Relaxed structures: Mn5Fe7Pd2Ni2

One point defect at a time was put into Mn5Fe7Pd2Ni2: Ni vacancy (next to 8 Fe and 4 Mn); Mn-on-Pd antisite (next to 10 Fe and 2 Mn). The perfect cell has 32 atoms. Its lattice was held, and the atoms relaxed.

Mn5Fe7Pd2Ni2 (Pm), spin-polarized, relaxed in PBEsol (doubtful):
{"group": "Pm", "cell": {"a": 7.184, "b": 3.508, "c": 8.123, "beta": 116.15}, "sites": [["Fe", "1a", 0.3627, 0, 0.247], ["Fe", "1a", 0.623, 0, 0.7516], ["Fe", "1b", 0.1298, 0.5, 0.256], ["Fe", "1b", 0.2393, 0.5, 0.0019], ["Fe", "1b", 0.3747, 0.5, 0.7411], ["Fe", "1b", 0.622, 0.5, 0.2494], ["Fe", "1b", 0.7607, 0.5, 0.9961], ["Mn", "1a", 0.1216, 0, 0.7473], ["Mn", "1a", 0.886, 0, 0.2529], ["Mn", "1b", 0.0102, 0.5, 0.4935], ["Mn", "1b", 0.4837, 0.5, 0.4942], ["Mn", "1b", 0.8869, 0.5, 0.7669], ["Ni", "1a", 0.2524, 0, 0.5016], ["Ni", "1a", 0.9999, 0, 0.0015], ["Pd", "1a", 0.4999, 0, 0.9992], ["Pd", "1a", 0.7471, 0, 0.4997]]}

A neutral Ni vacancy (next to 8 Fe and 4 Mn) in Mn5Fe7Pd2Ni2 (Pm), 32-atom cell, spin-polarized, relaxed in PBEsol (doubtful):
31
Lattice="0 -7.0168 0 7.1837 0 0.0061 -3.5858 3.5084 7.2884" pbc="T T T"
Fe 1.656 -5.355 0.006
Pd 3.6 -3.508 0.011
Ni 7.158 -3.508 0.012
Fe 1.656 -1.662 0.006
Pd 3.601 0 0.039
Fe -0.005 -5.296 1.755
Fe 3.569 -5.252 1.817
Fe 1.708 -3.508 1.784
Mn 5.483 -3.508 1.848
Fe 3.569 -1.765 1.817
Fe -0.005 -1.721 1.755
Fe 1.67 0 1.794
Mn 5.533 0 1.782
Mn -1.665 -5.238 3.643
Ni 0.038 -3.508 3.62
Mn -1.665 -1.779 3.643
Pd 3.636 0 3.627
Pd 3.606 -3.508 3.696
Mn 1.707 -1.739 3.676
Ni -0.026 0 3.654
Mn 1.707 1.739 3.676
Mn -1.661 -3.508 5.431
Fe 0.006 -1.775 5.438
Fe 1.814 0 5.449
Fe 0.006 1.775 5.438
Fe 1.823 -3.508 5.5
Mn 3.56 -1.72 5.552
Mn -1.838 0 5.567
Mn 3.56 1.72 5.552
Fe 1.878 -1.772 7.265
Fe 1.878 1.772 7.265

A neutral Mn-on-Pd antisite (next to 10 Fe and 2 Mn) in Mn5Fe7Pd2Ni2 (Pm), 32-atom cell, spin-polarized, relaxed in PBEsol (doubtful):
32
Lattice="0 -7.0168 0 7.1837 0 0.0061 -3.5858 3.5084 7.2884" pbc="T T T"
Pd 3.598 -3.508 0.016
Ni -0.002 0 0.003
Fe 1.789 -5.309 0.054
Fe 1.789 -1.708 0.054
Fe 0.004 -5.271 1.791
Fe 3.564 -5.327 1.759
Fe 1.717 -3.508 1.844
Mn 5.466 -3.508 1.806
Fe 0.004 -1.746 1.791
Fe 3.564 -1.69 1.759
Fe 1.736 0 1.839
Mn 5.447 0 1.79
Ni -0.023 -3.508 3.639
Pd 3.614 -3.508 3.627
Mn -1.688 -1.751 3.642
Mn -1.688 1.751 3.642
Mn 1.693 -5.256 3.654
Mn 1.693 -1.76 3.654
Ni -0.021 0 3.651
Pd 3.613 0 3.665
Fe 1.746 0 5.436
Mn -1.764 -3.508 5.504
Fe 1.743 -3.508 5.455
Fe 0.031 -1.806 5.457
Mn -1.78 0 5.496
Fe 0.031 1.806 5.457
Mn 3.617 -1.778 5.569
Mn 3.617 1.778 5.569
Mn 0.004 -3.508 7.274
Fe 1.839 -1.8 7.261
Ni 3.592 0 7.286
Fe 1.839 1.8 7.261
